Monoclinic Sr3VO4 from first principles

This crystal was modelled from Mg3VO4 (P2/c) by replacing Mg by Sr.

How was it computed?
Our DFT code relaxed the cell in HSE06, with our DFT code's soft PAW datasets, plane waves to 420 eV, Gaussian smearing of 0.02 eV, and energies, forces and stresses corrected to twice the k-points along each axis by r2SCAN's change. That geometry also served for local-orbital PBEsol+U (SIESTA; U = 3.5 eV on V 3d). A copy was also relaxed with r2SCAN (our DFT code).

Computing times, on virtual CPUs of a shared AMD EPYC server
Method | k-points | One run
HSE06 (our DFT code) | 3×3×3 | 1.7 min on 2 CPUs
r2SCAN (our DFT code) | 5×4×5 | 2.1 min on 2 CPUs
PBEsol+U (SIESTA) | 5×4×5 | not given
r2SCAN (our DFT code, second run) | 5×4×5 | 1.9 min on 1 CPU
HISS (our DFT code) | 3×3×3 | 1.9 min on 2 CPUs
PBEsol+DMFT (w2dynamics) | 6×6×6 | not given
One run is the wall time to compute the 16-atom cell from scratch, at fixed geometry with those k-points, plus any analysis of its bands, orbitals and charges, which differs between methods. Semilocal runs correct the energies, forces and stresses of HSE06 (our DFT code) and HISS (our DFT code) for a coarse k-mesh, and a single run's time leaves them out. DMFT's k-points and times are for primitive cells, which can have fewer atoms, and one run covers its bands and all the iterations of its loop.

The HSE06 k-mesh is coarse, which can put its gap about 0.05 eV off. Bulk Sr3VO4 was computed with one antiparallel order, which can lower its symmetry. At its relaxed geometry under PBEsol, the parallel order ends about 105 meV per magnetic atom higher, and no other order was tried.

Where are the atoms?
data_Sr3VO4
_symmetry_space_group_name_H-M 'P2/c'
_symmetry_Int_Tables_number 13
_cell_length_a 6.022
_cell_length_b 7.016
_cell_length_c 6.052
_cell_angle_alpha 90
_cell_angle_beta 109.57
_cell_angle_gamma 90
loop_
_atom_site_label
_atom_site_fract_x
_atom_site_fract_y
_atom_site_fract_z
O1 0.7199 0.609 0.0025
O2 0.2552 0.1388 0.5125
Sr1 0 0.1341 0.75
Sr2 0 0.3806 0.25
Sr3 0.5 0.1311 0.25
V1 0.5 0.6148 0.25

What does the calculation predict?
Method | Band gap (eV) | Formation energy (eV/atom) | Volume per atom (Å³) | Harmonic-mean electron mass (m_e)
HSE06 | 3.00 | −2.582 | 15.06 | n/a
r2SCAN | 1.71 | −2.674 | 15.05 | 0.917
PBEsol+U | 2.10 | n/a | n/a | n/a

The hybrid HISS in our DFT code disagrees on the band gap, giving 3.90 eV. PBEsol in our DFT code disagrees on the band gap, giving 0.94 eV. Dynamical mean-field theory (PBEsol+DMFT in w2dynamics; U = 5.8 eV and J = 0.64 eV on V d; a static U of 8 eV on O p) describes the paramagnet at 600 K. Such results depend on U and J, and a gap is typically 0.6 eV off. The paramagnet is an insulator, whose states are 88% V d just below the gap and 40% just above. It has a gap of about 3.2 eV and unscreened d moments of up to 3.0 μB.

What is known of its stability?
At 0 K, HSE06 finds no imaginary vibration at the zone centre.